Trigonal Mn3CoSi4 from first principles

The starting structure is that of MnSi (P2_13), with 1/4 of the Mn replaced by Co in one ordered arrangement.

PBE: plane-wave DFT (VASP), gave the structure
PET-OMat-S: machine-learned potential, relaxed for itself
r2SCAN: meta-GGA DFT (Quantum ESPRESSO), at the PBE geometry

Computing times, on virtual CPUs of a shared server
Method | k-points | One run
PBE (VASP) | 8×8×8 | not given
r2SCAN (Quantum ESPRESSO) | 8×8×8 | 7.9 min on 16 CPUs
PET-OMat-S | n/a | under 1 s on 1 CPU
One run is the wall time to compute the 8-atom cell from scratch, at fixed geometry with those k-points, plus any analysis of its bands, orbitals and charges, which differs between methods.

The density of states is a broadened average over interpolated bands, and can be 20% or more from the value at the Fermi level itself. The formation energy's elemental references include antiferromagnetic fcc Mn. The spins were started parallel, and another order may lie lower.

Formation energy (eV/atom): PBE gives −0.494, PET-OMat-S gives −0.499
Spin moment per atom (μB): PBE gives 0.23, r2SCAN gives 0.83
Volume per atom (Å³): PBE gives 11.32, PET-OMat-S gives 11.37
Bulk modulus (GPa): PET-OMat-S gives 167
Density of states at E_F (states/eV per atom): PBE gives 0.64, r2SCAN gives 0.44

It has no band gap in PBE, and the states at the Fermi level are mainly Mn d.

At 0 K, PET-OMat-S finds no imaginary vibration in a supercell of 64 atoms.

The crystal is trigonal (R3). Its primitive cell in fractional coordinates:
a, b, c = 4.491, 4.491, 4.491 Å; α, β, γ = 90.18°, 90.18°, 90.18°
Si 0.654 0.654 0.654
Si 0.8406 0.1591 0.3468
Si 0.1591 0.3468 0.8406
Si 0.3468 0.8406 0.1591
Mn 0.1354 0.8642 0.6383
Mn 0.8642 0.6383 0.1354
Mn 0.6383 0.1354 0.8642
Co 0.3617 0.3617 0.3617